Relaxed structures: PdSeS

Films of PdSeS with (001) faces were cut to different thicknesses. Each has the bulk's composition, and bare surfaces. Indices refer to the conventional cell of the ordered crystal (P21/c). The in-plane lattice was held at the bulk's, and all atoms relaxed.

The (001) surface of PdSeS (P21/c), 5.7 Å film, relaxed in PBEsol (VASP):
12
Lattice="5.6713 0 0 0 7.6781 0 0 0 17.0513" pbc="T T F"
Se 0.579 3.076 6.634
S 2.008 6.767 6.898
S 3.447 0.425 7.284
Se 4.759 4.907 7.304
Pd 2.347 4.537 7.464
Pd 5.635 7.161 7.976
Pd 0.163 3.322 9.076
Pd 3.452 0.698 9.587
Se 1.04 1.068 9.747
S 2.352 4.264 9.767
S 3.79 2.927 10.153
Se 5.22 6.915 10.417

The (001) surface of PdSeS (P21/c), 8.5 Å film, relaxed in PBEsol (VASP):
18
Lattice="5.6713 0 0 0 7.6781 0 0 0 19.8793" pbc="T T F"
Se 1.391 2.244 6.792
S 2.53 6.325 6.84
Pd 2.867 4.105 7.302
Se 5.284 4.31 7.506
Pd 0.386 6.647 7.723
S 3.923 7.529 7.857
Se 0.965 1.118 8.866
S 2.277 4.516 9.527
Pd 2.912 0 9.94
Pd 0.076 3.839 9.94
S 3.548 3.162 10.352
Se 4.859 6.56 11.013
S 1.901 0.149 12.022
Pd 5.438 1.031 12.157
Se 0.54 3.368 12.373
Pd 2.957 3.573 12.577
S 3.294 1.353 13.039
Se 4.433 5.434 13.088

The (001) surface of PdSeS (P21/c), 11.3 Å film, relaxed in PBEsol (VASP):
24
Lattice="5.6713 0 0 0 7.6781 0 0 0 22.7073" pbc="T T F"
Se 0.907 2.683 6.674
S 2.339 6.575 6.763
Pd 2.473 4.376 7.311
Se 5.021 4.45 7.362
Pd 0.185 6.809 7.608
S 3.708 0.043 7.789
Se 0.795 0.923 9.223
S 2.231 5.012 9.51
Pd 0.018 4.302 9.836
Pd 2.958 0.035 9.988
S 3.518 3.701 10.467
Se 5.214 7.159 10.729
Se 0.635 3.32 11.978
S 2.332 7.54 12.241
Pd 2.892 3.874 12.719
Pd 0.16 0.463 12.872
S 3.619 1.173 13.198
Se 5.055 4.762 13.484
S 2.142 3.882 14.918
Pd 5.664 2.97 15.1
Se 0.829 0.611 15.346
Pd 3.377 0.537 15.396
S 3.511 2.736 15.944
Se 4.942 6.522 16.034
